Relaxed structures: LiCoO2

In LiCoO2, one Li atom in 7 was replaced by Ca, Cd or Pb. All runs used one cell of 28 atoms, in which the atoms and the lattice relaxed.

Ca substituting for Li in LiCoO2 (R-3m), 1 in 7, spin-polarized, relaxed in PBEsol (VASP):
{"group": "R-3", "cell": {"a": 7.573, "c": 14.122}, "sites": [["Ca", "3a", 0, 0, 0], ["Co", "3b", 0, 0, 0.5], ["Co", "18f", 0.0515, 0.8114, 0.1665], ["Li", "18f", 0.0346, 0.8126, 0.6677], ["O", "6c", 0, 0, 0.2369], ["O", "18f", 0.0449, 0.8096, 0.4284], ["O", "18f", 0.0497, 0.8009, 0.9027]]}

Cd substituting for Li in LiCoO2 (R-3m), 1 in 7, relaxed in PBEsol (VASP):
{"group": "R-3", "cell": {"a": 7.567, "c": 14.277}, "sites": [["Cd", "3a", 0, 0, 0], ["Co", "3b", 0, 0, 0.5], ["Co", "18f", 0.0517, 0.8115, 0.1678], ["Li", "18f", 0.0374, 0.8121, 0.6671], ["O", "6c", 0, 0, 0.2376], ["O", "18f", 0.0443, 0.8086, 0.4291], ["O", "18f", 0.0518, 0.805, 0.9016]]}

Pb substituting for Li in LiCoO2 (R-3m), 1 in 7, spin-polarized, relaxed in PBEsol (VASP):
{"group": "R-3", "cell": {"a": 7.641, "c": 14.445}, "sites": [["Co", "3b", 0, 0, 0.5], ["Co", "18f", 0.0557, 0.8146, 0.1663], ["Li", "18f", 0.0321, 0.8126, 0.6684], ["O", "6c", 0, 0, 0.2345], ["O", "18f", 0.0415, 0.8081, 0.4298], ["O", "18f", 0.0549, 0.7956, 0.9004], ["Pb", "3a", 0, 0, 0]]}
